Relaxed structures: CdHg5Te6

One point defect at a time was put into CdHg5Te6: Te vacancy (site 5 of 6); Hg vacancy (site 4 of 5). The perfect cell has 36 atoms. Its lattice was held, and the atoms relaxed.

A neutral Te vacancy (site 5 of 6) in CdHg5Te6 (P3m1), 36-atom cell, relaxed in r2SCAN:
{"group": "P31m", "cell": {"a": 8.053, "c": 22.756}, "sites": [["Cd", "3c", 0, 0.659, 0.9995], ["Hg", "1a", 0, 0, 0.168], ["Hg", "1a", 0, 0, 0.7734], ["Hg", "2b", "1/3", "2/3", 0.1661], ["Hg", "2b", "1/3", "2/3", 0.6297], ["Hg", "3c", 0, 0.3349, 0.3336], ["Hg", "3c", 0, 0.4126, 0.8373], ["Hg", "3c", 0, 0.676, 0.502], ["Te", "1a", 0, 0, 0.2909], ["Te", "2b", "1/3", "2/3", 0.2893], ["Te", "2b", "1/3", "2/3", 0.7775], ["Te", "3c", 0, 0.3282, 0.9559], ["Te", "3c", 0, 0.3392, 0.4571], ["Te", "3c", 0, 0.6678, 0.1225], ["Te", "3c", 0, 0.6948, 0.6257]]}

A neutral Te vacancy (site 5 of 6) in CdHg5Te6 (P3m1), 36-atom cell, relaxed in PBEsol:
{"group": "P31m", "cell": {"a": 7.974, "c": 22.524}, "sites": [["Cd", "3c", 0, 0.6596, 0.9987], ["Hg", "1a", 0, 0, 0.1675], ["Hg", "1a", 0, 0, 0.7682], ["Hg", "2b", "1/3", "2/3", 0.1656], ["Hg", "2b", "1/3", "2/3", 0.6342], ["Hg", "3c", 0, 0.335, 0.3339], ["Hg", "3c", 0, 0.4047, 0.8355], ["Hg", "3c", 0, 0.6725, 0.5029], ["Te", "1a", 0, 0, 0.2912], ["Te", "2b", "1/3", "2/3", 0.2896], ["Te", "2b", "1/3", "2/3", 0.7758], ["Te", "3c", 0, 0.3283, 0.9552], ["Te", "3c", 0, 0.3378, 0.458], ["Te", "3c", 0, 0.6678, 0.1223], ["Te", "3c", 0, 0.6982, 0.6272]]}

A neutral Hg vacancy (site 4 of 5) in CdHg5Te6 (P3m1), 36-atom cell, relaxed in r2SCAN:
{"group": "P31m", "cell": {"a": 8.053, "c": 22.756}, "sites": [["Cd", "3c", 0, 0.6666, 0.9969], ["Hg", "1a", 0, 0, 0.1675], ["Hg", "2b", "1/3", "2/3", 0.1671], ["Hg", "2b", "1/3", "2/3", 0.6573], ["Hg", "3c", 0, 0.321, 0.8271], ["Hg", "3c", 0, 0.3341, 0.3375], ["Hg", "3c", 0, 0.6574, 0.5095], ["Te", "1a", 0, 0, 0.2931], ["Te", "1a", 0, 0, 0.7792], ["Te", "2b", "1/3", "2/3", 0.2927], ["Te", "2b", "1/3", "2/3", 0.7892], ["Te", "3c", 0, 0.3297, 0.462], ["Te", "3c", 0, 0.3329, 0.9555], ["Te", "3c", 0, 0.6667, 0.1237], ["Te", "3c", 0, 0.6899, 0.6313]]}

A neutral Hg vacancy (site 4 of 5) in CdHg5Te6 (P3m1), 36-atom cell, relaxed in PBEsol:
{"group": "P31m", "cell": {"a": 7.974, "c": 22.524}, "sites": [["Cd", "3c", 0, 0.6664, 0.9966], ["Hg", "1a", 0, 0, 0.1671], ["Hg", "2b", "1/3", "2/3", 0.1669], ["Hg", "2b", "1/3", "2/3", 0.658], ["Hg", "3c", 0, 0.3195, 0.8266], ["Hg", "3c", 0, 0.3339, 0.3377], ["Hg", "3c", 0, 0.6615, 0.5101], ["Te", "1a", 0, 0, 0.2931], ["Te", "1a", 0, 0, 0.7756], ["Te", "2b", "1/3", "2/3", 0.2928], ["Te", "2b", "1/3", "2/3", 0.7892], ["Te", "3c", 0, 0.3317, 0.4627], ["Te", "3c", 0, 0.3325, 0.9546], ["Te", "3c", 0, 0.6666, 0.1234], ["Te", "3c", 0, 0.6935, 0.6329]]}
